Monoclinic Al2S2ClBr from first principles

This crystal was built from Al2Te2ClBr (Cm) by replacing Te by S.

We optimised the atoms and lattice with plane-wave HSE06+D3 in VASP, keeping the symmetry. We then ran the hybrid HISS+SOC (our DFT code) and rSCAN (GPAW) on the result. For comparison we relaxed it with r2SCAN+D3(BJ) (our DFT code).

Computing times, on virtual CPUs of a shared AMD EPYC server
Method | k-points | One run
HSE06+D3 (VASP) | 3×2×3 | not given
r2SCAN+D3(BJ) (our DFT code) | 6×4×6 | 58 s on 1 CPU
rSCAN (GPAW) | 6×4×6 | not given
TASK (GPAW) | 6×4×6 | not given
HISS+SOC (our DFT code) | 4×2×4 | 91 s on 2 CPUs
One run is the wall time to compute the 6-atom cell from scratch, at fixed geometry with those k-points, plus any analysis of its bands, orbitals and charges, which differs between methods. Semilocal runs correct the energies, forces and stresses of HSE06+D3 (VASP) for a coarse k-mesh, and a single run's time leaves them out.

The cell's proportions changed by 60% as it relaxed. The formation energy's elemental references include the Br2 molecule and the S8 molecule. HSE06+D3 (VASP): In tests on layered crystals, this functional mostly had a layer's own lattice within 1%, but put the layers 2 to 3% too far apart. HISS is a doubly range-separated hybrid on PBE, with exact exchange only at middle range. The HSE06+D3 k-mesh is coarse, which can put its gap about 0.1 eV off.

Property | Method and value
Band gap (eV) | HSE06+D3 gives 4.48, r2SCAN+D3(BJ) gives 3.83, HISS+SOC gives 4.98, rSCAN gives 3.81
Formation energy (eV/atom) | r2SCAN+D3(BJ) gives −1.457
Volume per atom (Å³) | HSE06+D3 gives 26.60, r2SCAN+D3(BJ) gives 25.01
Highest TO phonon at Γ (cm⁻¹) | HSE06+D3 gives 572, r2SCAN+D3(BJ) gives 565

In HSE06+D3 the gap is nearly direct; the valence edge is mainly Br p. PBEsol+D3(BJ)-ATM in our DFT code has no result, as its relaxation didn't settle in 14 steps. RPA@r2SCAN in the program VASP has no result, as it didn't converge within the allowed steps. The cohesive energies that follow leave out zero-point motion and spin-orbit coupling. Auxiliary-field quantum Monte Carlo (AFQMC, in our DFT code with VASP) gives a cohesive energy of 4.08 ± 0.05 eV/atom at the HSE06+D3 geometry, while PBEsol gives 4.11, r2SCAN gives 4.00, Hartree-Fock gives 2.80 and the RPA on Hartree-Fock's orbitals gives 3.80.

At 0 K, HSE06+D3 finds no imaginary vibration at the zone centre.

The crystal is monoclinic (Cm). Its primitive cell in POSCAR format:
Al2S2ClBr
1.0
0 3.671 0
-1.5439 0 6.5509
6.9428 -1.8355 -1.2995
Al Cl Br S
2 1 1 2
Direct
0.9988 0.0194 0.9976
0.3516 0.1161 0.7032
0.2906 0.3517 0.5812
0.0638 0.7659 0.1276
0.5303 0.24 0.0607
0.8207 0.8955 0.6413